Na2CdZn3AlGaS8 (P1)

This crystal was built from Ag2CdZn3Ga2S8 (P1) by replacing 50% of the Ga by Al in an ordered pattern, then replacing Ag by Na.

Method
We optimised the atoms and lattice with plane-wave PBEsol in our DFT code. We then ran the hybrid HSE06 (VASP) on the result. For comparison we relaxed it with the machine-learned potential MACE-MPA-0.

Computing times, on virtual CPUs of a shared AMD EPYC server
Method | k-points | One run
PBEsol (our DFT code) | 4×4×4 | 90 s on 1 CPU
TM (VASP) | 4×4×4 | not given
r2SCAN (our DFT code) | 4×4×4 | 68 s on 1 CPU
HSE06 (VASP) | 2×2×2 | not given
DD-RSH-CAM (our DFT code) | 2×2×2 | 88 s on 1 CPU
HSE06+BSE (VASP) | 4×4×3 | not given
MACE-MPA-0 | n/a | under 1 s on 1 CPU
One run is the wall time to compute the 16-atom cell from scratch, at fixed geometry with those k-points, plus any analysis of its bands, orbitals and charges, which differs between methods. One run of DD-RSH-CAM (our DFT code) leaves out the run for its permittivity. The time of a method with +BSE in its name includes its semilocal bands and screening, but not the run whose gap it borrows.

The formation energy's elemental references include the S8 molecule.

Structure
The crystal is triclinic (P1). Its primitive cell in extended XYZ format, in Å:
16
Lattice="6.4008 0.0313 0.0023 0.0244 6.6806 0.0034 0.0001 -0.0237 8.1214" pbc="T T T"
S 2.253 6.288 4.086
S 2.299 3.394 6.35
S 2.493 3.387 1.853
S 2.664 0.115 0.002
S 5.441 2.497 8.039
S 5.501 5.7 2.228
S 5.492 5.463 5.897
S 5.815 2.1 4.216
Zn 3.186 5.603 2.02
Zn 3.17 5.54 6.129
Zn 6.387 3.338 6.107
Al 3.196 2.316 8.114
Ga 6.378 6.562 4.124
Na 6.398 6.679 8.069
Na 3.102 2.155 4.134
Cd 6.381 3.351 2.098

Properties
Property | PBEsol | HSE06 | MACE-MPA-0
Band gap (eV) | 2.23 | 3.53 | n/a
Formation energy (eV/atom) | −0.910 | n/a | −0.919
Volume per atom (Å³) | 21.70 | n/a | 22.68
Mean static permittivity | 8.3 | n/a | n/a
Bulk modulus (GPa) | 58 | n/a | 52

In PBEsol the gap is direct; the valence edge is mainly S p. Excitons were added by the Bethe-Salpeter equation (HSE06+BSE, in VASP), on r2SCAN bands moved rigidly to the gap of HSE06. The equation's k-mesh and limited bands can put its refractive index 5% off, or 10% near the absorption edge. HSE06's gap is often 1 to 3 eV too narrow in a wide-gap crystal, and about 1 eV in a thin film, which puts the excitons too low by as much, and an index up to 15% too high. In HSE06+BSE, the mean refractive index at 589 nm is 2.44.

Stability
At 0 K, PBEsol finds no imaginary vibration at the zone centre.